Magnetic moments of Sr4IrMnO8 (P4/mmm)

The starting structure is that of Sr4RuMnO8 (P4/mmm), with Ru replaced by Ir.

VASP relaxed the atoms and the lattice in PBE+U, with PBE PAW potentials (O, Mn_pv, Sr_sv, Ir), a 520 eV cutoff, Gaussian smearing of 0.05 eV, U = 3.9 eV on Mn d and 6×6×2 k-points along the computed cell's own vectors. r2SCAN was run once at that geometry, with no U, from the same starting spins. The spins are collinear and spin–orbit coupling is left out, so no moment has an orbital part. An atom's moment is the part within a sphere round it, so the atoms' moments needn't add up to the cell's. In a test, such moments on V to Ni lay typically 0.2 to 0.4 μB from measured ordered moments. In a test, a search of spin orders like the one below ended with antiparallel spins for three in four known antiferromagnets, and with parallel ones for seven in eight ferromagnets.

Computing times, on virtual CPUs of a shared Intel Xeon server
Method | k-points | Work | Runs | Total CPU time
PBE+U (VASP) | 6×6×2 | 1 cell of 14 atoms, relaxed | 8 | 4 h
r2SCAN (VASP) | 6×6×2 | 1 cell of 14 atoms, fixed geometry | 1 | 30 min
A total includes any relaxation, mostly from another method's geometry, and further runs for band edges, spin states, other properties or references, whose cells and meshes can differ.

A machine-learned potential finds that the relaxed structure, once disturbed, distorts and gains about 6 meV per atom or more. In a metal, r2SCAN tends to overstate moments. The PBE+U formation energy is against the pure elements, each relaxed by the same method but with no U on Mn. It includes the fitted corrections of Wang et al. (2021) that the Materials Project uses: −0.687 eV for each O and −1.668 eV for each Mn. In a test on known compounds, such values lay typically 0.05 eV per atom from measured enthalpies, and over 0.18 in one case of ten. It doesn't show whether the crystal is stable against other compounds.

The crystal is tetragonal (P4/mmm). Its 14-atom cell in JSON:
{"lattice_angstrom": [[3.9146, 0.0, 0.0], [0.0, 3.9146, 0.0], [0.0, 0.0, 12.7131]], "species": ["O", "O", "O", "O", "O", "O", "O", "O", "Mn", "Sr", "Sr", "Sr", "Sr", "Ir"], "fractional": [[0.5, 0.0, 0.5], [0.0, 0.5, 0.0], [0.5, 0.0, 0.0], [0.0, 0.5, 0.5], [0.5, 0.5, 0.3372], [0.0, 0.0, 0.843], [0.0, 0.0, 0.157], [0.5, 0.5, 0.6628], [0.0, 0.0, 0.0], [0.5, 0.5, 0.1374], [0.0, 0.0, 0.6545], [0.0, 0.0, 0.3455], [0.5, 0.5, 0.8626], [0.5, 0.5, 0.5]]}

Spin moments in μB, in the same order of atoms:
PBE+U: 0.06 −0.05 −0.05 0.06 0.01 −0.05 −0.05 0.01 3.42 0.00 0.00 0.00 0.00 0.27
r2SCAN: 0.17 0.02 0.02 0.17 0.02 −0.01 −0.01 0.02 3.16 0.00 0.00 0.00 0.00 0.80

Net spin moment of the 14-atom cell: PBE+U gives 3.76 μB, r2SCAN gives 4.56 μB
Formation energy: PBE+U gives −2.532 eV/atom
Volume: PBE+U gives 13.92 Å³ per atom

In PBE+U the state given has parallel spins, and no gap or one of under 0.1 eV. Its spins started with sizes of 5 μB on Mn and 1 μB on Ir. The crystal was first relaxed from a start with parallel spins, and two other patterns of signs were then tried at that geometry. The first state is the one given. The nearest other had antiparallel spins that cancel, and lay 14 meV per atom of Mn above it. An order that wasn't tried may lie lower. The relaxation kept the symmetry of the atoms and their starting spins. Any distortions of under 0.02 Å were then averaged out. r2SCAN reached another spin state than PBE+U did.